Relaxed structures: Be2CdZn2Se5

One point defect at a time was put into Be2CdZn2Se5: Se vacancy (next to 4 Zn); Be interstitial. The perfect cell has 40 atoms. Its lattice was held, and the atoms relaxed.

Be2CdZn2Se5 (R3m), relaxed in HSE06:
{"group": "R3m", "cell": {"a": 3.924, "c": 48.856}, "sites": [["Be", "3a", 0, 0, 0.4017], ["Be", "3a", 0, 0, 0.5976], ["Cd", "3a", 0, 0, 0.9983], ["Se", "3a", 0, 0, 0.1507], ["Se", "3a", 0, 0, 0.3566], ["Se", "3a", 0, 0, 0.5525], ["Se", "3a", 0, 0, 0.7486], ["Se", "3a", 0, 0, 0.9445], ["Zn", "3a", 0, 0, 0.2007], ["Zn", "3a", 0, 0, 0.7988]]}

Be2CdZn2Se5 (R3m), relaxed in PBEsol:
{"group": "R3m", "cell": {"a": 3.889, "c": 48.432}, "sites": [["Be", "3a", 0, 0, 0.4021], ["Be", "3a", 0, 0, 0.5977], ["Cd", "3a", 0, 0, 0.9981], ["Se", "3a", 0, 0, 0.1507], ["Se", "3a", 0, 0, 0.3567], ["Se", "3a", 0, 0, 0.5522], ["Se", "3a", 0, 0, 0.7488], ["Se", "3a", 0, 0, 0.9444], ["Zn", "3a", 0, 0, 0.2005], ["Zn", "3a", 0, 0, 0.7989]]}

A neutral Se vacancy (next to 4 Zn) in Be2CdZn2Se5 (R3m), 40-atom cell, relaxed in HSE06:
{"group": "R3m", "cell": {"a": 7.847, "c": 48.856}, "sites": [["Be", "3a", 0, 0, 0.4024], ["Be", "3a", 0, 0, 0.5958], ["Be", "9b", 0.0017, 0.5009, 0.5978], ["Be", "9b", 0.0067, 0.5034, 0.404], ["Cd", "3a", 0, 0, 0.0037], ["Cd", "9b", 0.1679, 0.3357, 0.3345], ["Se", "3a", 0, 0, 0.0577], ["Se", "3a", 0, 0, 0.2513], ["Se", "3a", 0, 0, 0.4474], ["Se", "3a", 0, 0, 0.6411], ["Se", "9b", 0.0009, 0.5004, 0.8485], ["Se", "9b", 0.0042, 0.5021, 0.6432], ["Se", "9b", 0.0174, 0.5087, 0.4497], ["Se", "9b", 0.1674, 0.3349, 0.3887], ["Se", "9b", 0.1698, 0.3395, 0.5826], ["Zn", "3a", 0, 0, 0.201], ["Zn", "3a", 0, 0, 0.8136], ["Zn", "9b", 0.006, 0.503, 0.7979], ["Zn", "9b", 0.1757, 0.3513, 0.5318]]}

A neutral Se vacancy (next to 4 Zn) in Be2CdZn2Se5 (R3m), 40-atom cell, relaxed in PBEsol:
{"group": "R3m", "cell": {"a": 7.779, "c": 48.432}, "sites": [["Be", "3a", 0, 0, 0.4024], ["Be", "3a", 0, 0, 0.5947], ["Be", "9b", 0.002, 0.501, 0.5974], ["Be", "9b", 0.0076, 0.5038, 0.4043], ["Cd", "3a", 0, 0, 0.0043], ["Cd", "9b", 0.1684, 0.3367, 0.3346], ["Se", "3a", 0, 0, 0.0584], ["Se", "3a", 0, 0, 0.2511], ["Se", "3a", 0, 0, 0.4477], ["Se", "3a", 0, 0, 0.6405], ["Se", "9b", 0.0005, 0.5002, 0.8485], ["Se", "9b", 0.0053, 0.5027, 0.6432], ["Se", "9b", 0.0205, 0.5102, 0.4504], ["Se", "9b", 0.1675, 0.3351, 0.3888], ["Se", "9b", 0.1702, 0.3404, 0.582], ["Zn", "3a", 0, 0, 0.2008], ["Zn", "3a", 0, 0, 0.8153], ["Zn", "9b", 0.0066, 0.5033, 0.7981], ["Zn", "9b", 0.1784, 0.3567, 0.5312]]}

A neutral Se vacancy (next to 4 Zn) in Be2CdZn2Se5 (R3m), 40-atom cell, relaxed in r2SCAN:
{"group": "R3m", "cell": {"a": 7.832, "c": 48.777}, "sites": [["Be", "3a", 0, 0, 0.4027], ["Be", "3a", 0, 0, 0.5952], ["Be", "9b", 0.0018, 0.5009, 0.5975], ["Be", "9b", 0.0072, 0.5036, 0.4044], ["Cd", "3a", 0, 0, 0.004], ["Cd", "9b", 0.1681, 0.3362, 0.3346], ["Se", "3a", 0, 0, 0.0581], ["Se", "3a", 0, 0, 0.2508], ["Se", "3a", 0, 0, 0.4479], ["Se", "3a", 0, 0, 0.6407], ["Se", "9b", 0.0011, 0.5005, 0.8484], ["Se", "9b", 0.0046, 0.5023, 0.643], ["Se", "9b", 0.0185, 0.5092, 0.4503], ["Se", "9b", 0.1675, 0.335, 0.3888], ["Se", "9b", 0.17, 0.34, 0.582], ["Zn", "3a", 0, 0, 0.2007], ["Zn", "3a", 0, 0, 0.8152], ["Zn", "9b", 0.0065, 0.5033, 0.798], ["Zn", "9b", 0.1758, 0.3516, 0.5313]]}

A neutral Be interstitial in Be2CdZn2Se5 (R3m), 40-atom cell, relaxed in HSE06:
41
Lattice="7.847 0 0 -3.9235 -6.7957 0 0 -4.5305 -16.2852" pbc="T T T"
Cd 3.937 -11.291 -16.273
Cd 5.865 -7.953 -16.276
Be 1.754 -7.802 -15.372
Se 3.664 -8.907 -15.163
Se 5.891 -5.664 -15.092
Se 0.012 -9.071 -14.918
Se 1.981 -5.66 -14.913
Be 3.869 -9.026 -12.929
Be 5.88 -5.657 -12.891
Be -0.059 -9.106 -12.759
Be 1.974 -5.583 -12.756
Se -2.028 -10.151 -12.173
Se -0.017 -6.783 -12.225
Se 3.935 -6.777 -12.233
Se 5.877 -3.413 -12.235
Zn 0.007 -6.8 -9.813
Zn 3.984 -6.798 -9.808
Zn 5.917 -3.449 -9.809
Zn 1.96 -3.396 -9.739
Se 1.997 -7.949 -9.047
Se -1.924 -7.927 -8.888
Se 0.017 -4.564 -8.889
Se 3.945 -4.543 -8.908
Zn 2.036 -7.976 -6.667
Zn -1.852 -7.957 -6.468
Zn 0.077 -4.617 -6.469
Zn 3.987 -4.571 -6.473
Se 0.047 -2.296 -5.753
Se 2.042 -5.792 -5.678
Se 4.071 -2.277 -5.678
Se -1.895 -5.705 -5.565
Be 0.079 -2.319 -3.62
Be 2.059 -5.762 -3.48
Be 4.053 -2.31 -3.48
Be -1.872 -5.719 -3.371
Se 2.158 -3.518 -3.254
Se 0.08 -6.847 -2.683
Se 4.017 -6.849 -2.724
Se 5.976 -3.458 -2.724
Cd 0.848 -2.738 -1.157
Cd 0.006 -6.796 -0.017

A neutral Be interstitial in Be2CdZn2Se5 (R3m), 40-atom cell, relaxed in PBEsol:
41
Lattice="7.7788 0 0 -3.8894 -6.7366 0 0 -4.4911 -16.144" pbc="T T T"
Be 1.764 -7.751 -15.252
Se 3.653 -8.838 -15.04
Se 5.84 -5.614 -14.95
Se 0.021 -9.009 -14.81
Se 1.978 -5.611 -14.808
Be 3.851 -8.956 -12.805
Be 5.831 -5.609 -12.763
Be -0.039 -9.028 -12.644
Be 1.967 -5.552 -12.642
Se -1.999 -10.07 -12.075
Se -0.004 -6.732 -12.121
Se 3.906 -6.727 -12.12
Se 5.837 -3.383 -12.121
Zn 0.018 -6.747 -9.724
Zn 3.951 -6.744 -9.714
Zn 1.947 -3.369 -9.661
Zn 5.871 -3.418 -9.715
Se 1.985 -7.883 -8.953
Se -1.902 -7.862 -8.819
Se 0.024 -4.527 -8.82
Se 3.913 -4.505 -8.838
Zn 2.016 -7.905 -6.587
Zn -1.841 -7.889 -6.422
Zn 0.074 -4.571 -6.424
Zn 3.948 -4.529 -6.425
Se 0.053 -2.28 -5.695
Se 2.019 -5.725 -5.631
Se 4.02 -2.261 -5.631
Se -1.881 -5.654 -5.543
Be 0.108 -2.316 -3.555
Be -1.864 -5.664 -3.352
Be 2.038 -5.698 -3.439
Be 4.005 -2.294 -3.439
Se 2.147 -3.491 -3.11
Se 0.076 -6.786 -2.681
Se 3.978 -6.769 -2.726
Se 5.905 -3.434 -2.726
Cd 0.682 -2.627 -1.095
Cd 0.018 -6.746 -0.058
Cd 3.896 -6.695 -0.019
Cd 5.813 -3.389 -0.021

A neutral Be interstitial in Be2CdZn2Se5 (R3m), 40-atom cell, relaxed in r2SCAN:
41
Lattice="7.8316 0 0 -3.9158 -6.7824 0 0 -4.5216 -16.259" pbc="T T T"
Be 1.753 -7.793 -15.367
Se 3.659 -8.893 -15.148
Se 5.872 -5.651 -15.049
Se 0.013 -9.066 -14.897
Se 1.984 -5.65 -14.896
Be 3.867 -9.014 -12.9
Be 5.87 -5.649 -12.85
Be -0.048 -9.093 -12.732
Be 1.978 -5.584 -12.731
Se -0.009 -6.777 -12.185
Se 3.93 -6.773 -12.19
Se 5.874 -3.407 -12.19
Se -2.018 -10.138 -12.145
Zn 0.018 -6.793 -9.784
Zn 3.975 -6.791 -9.776
Zn 5.911 -3.438 -9.777
Zn 1.96 -3.393 -9.722
Se 1.998 -7.936 -9.009
Se -1.916 -7.915 -8.882
Se 0.023 -4.557 -8.882
Se 3.941 -4.536 -8.901
Zn 2.033 -7.957 -6.634
Zn -1.847 -7.94 -6.477
Zn 0.078 -4.606 -6.477
Zn 3.982 -4.561 -6.479
Se 0.06 -2.296 -5.754
Se 2.039 -5.764 -5.684
Se 4.052 -2.276 -5.684
Se -1.888 -5.693 -5.59
Be 0.112 -2.328 -3.619
Be 2.062 -5.732 -3.483
Be 4.036 -2.313 -3.483
Be -1.869 -5.704 -3.388
Se 2.168 -3.514 -3.145
Se 0.081 -6.831 -2.695
Se 4.011 -6.82 -2.745
Se 5.955 -3.456 -2.745
Cd 0.708 -2.667 -1.124
Cd 0.009 -6.787 -0.044
Cd 3.921 -6.749 -0.007
Cd 5.85 -3.411 -0.007
